Hexagonal ThPt5 from first principles

This crystal was built from ThCo5 (P6/mmm) by replacing Co by Pt.

Method
PBEsol: plane-wave DFT, gave the structure
PET-OMat-S: machine-learned potential, relaxed for itself

Computing times, on virtual CPUs of a shared Intel Xeon (Granite Rapids) server
Method | k-points | One run
PBEsol | 9×9×9 | 46 s on 1 CPU
r2SCAN | 9×9×9 | 2.2 min on 1 CPU
PET-OMat-S | n/a | under 1 s on 1 CPU
One run is the wall time to compute the 6-atom cell from scratch, at fixed geometry with those k-points, plus any analysis of its bands, orbitals and charges, which differs between methods.

A machine-learned potential finds that this structure, once disturbed, distorts and gains at least 5 meV per atom. The density of states is a broadened average over interpolated bands, and can be 20% or more from the value at the Fermi level itself.

Structure
The crystal is hexagonal (P6/mmm). Its primitive cell in fractional coordinates:
a, b, c = 5.345, 5.345, 4.382 Å; α, β, γ = 90°, 90°, 120°
Pt 0.3333 0.6667 0
Pt 0.6667 0.3333 0
Pt 0.5 0 0.5
Pt 0.5 0.5 0.5
Pt 0 0.5 0.5
Th 0 0 0

Properties
Property | PBEsol | PET-OMat-S
Formation energy (eV/atom) | −0.787 | −0.828
Volume per atom (Å³) | 18.07 | 18.74
Bulk modulus (GPa) | n/a | 194
Density of states at E_F (states/eV per atom) | 0.76 | n/a
Highest phonon at Γ (cm⁻¹) | 239 | 225

It has no band gap in PBEsol, and the states at the Fermi level are mainly Pt d.

Stability
At 0 K, PBEsol finds it unstable, with imaginary vibration at the zone centre (down to 28i cm⁻¹).